Computed properties of Zr2HfSiO8 (Cmmm)

This crystal was modelled from Zr2TiSiO8 (Cmmm; itself made from TiO2 by substitution) by replacing Ti by Hf.

How was it computed?
The DFT code relaxed the cell in PBE, with the DFT code's soft PAW datasets, plane waves to 420 eV, Gaussian smearing of 0.1 eV. That geometry also served for the hybrid PBE0. A copy was also relaxed with the machine-learned potential MACE-MPA-0.

Computing times, on virtual CPUs of a shared Intel Xeon (Granite Rapids) server
Method | k-points | One run
PBE | 7×7×6 | 92 s on 1 CPU
r2SCAN | 7×7×6 | 84 s on 1 CPU
PBE0 | 4×4×3 | 2.3 min on 2 CPUs
MACE-MPA-0 | n/a | under 1 s on 1 CPU
One run is the wall time to compute the 12-atom cell from scratch, at fixed geometry with those k-points, plus any analysis of its bands, orbitals and charges, which differs between methods.

Where are the atoms?
The crystal is orthorhombic (Cmmm). Its primitive cell in POSCAR format:
Zr2HfSiO8
1.0
3.3447 0 3.3438
3.3447 0 -3.3438
0 6.2588 0
O Si Hf Zr
8 1 1 2
Direct
0.317 0.683 0.2198
0.7802 0.7802 0
0.2198 0.2198 0
0.683 0.317 0.2198
0.317 0.683 0.7802
0.8064 0.8064 0.5
0.1936 0.1936 0.5
0.683 0.317 0.7802
0.5 0.5 0
0.5 0.5 0.5
0 0 0.2397
0 0 0.7603

What is known of its stability?
At 0 K, MACE-MPA-0 finds a vibration that is very soft or unstable.

What does the calculation predict?
Band gap (eV): PBE gives 2.50, PBE0 gives 4.85
Formation energy (eV/atom): PBE gives −3.087, MACE-MPA-0 gives −3.255
Volume per atom (Å³): PBE gives 11.67, MACE-MPA-0 gives 11.73
Bulk modulus (GPa): MACE-MPA-0 gives 199
Harmonic-mean electron mass (m_e): PBE gives 0.781
Harmonic-mean hole mass (m_e): PBE gives 2.33

In PBE the gap is direct; the valence edge is mainly O p; the conduction edge is mainly Zr d and Hf d.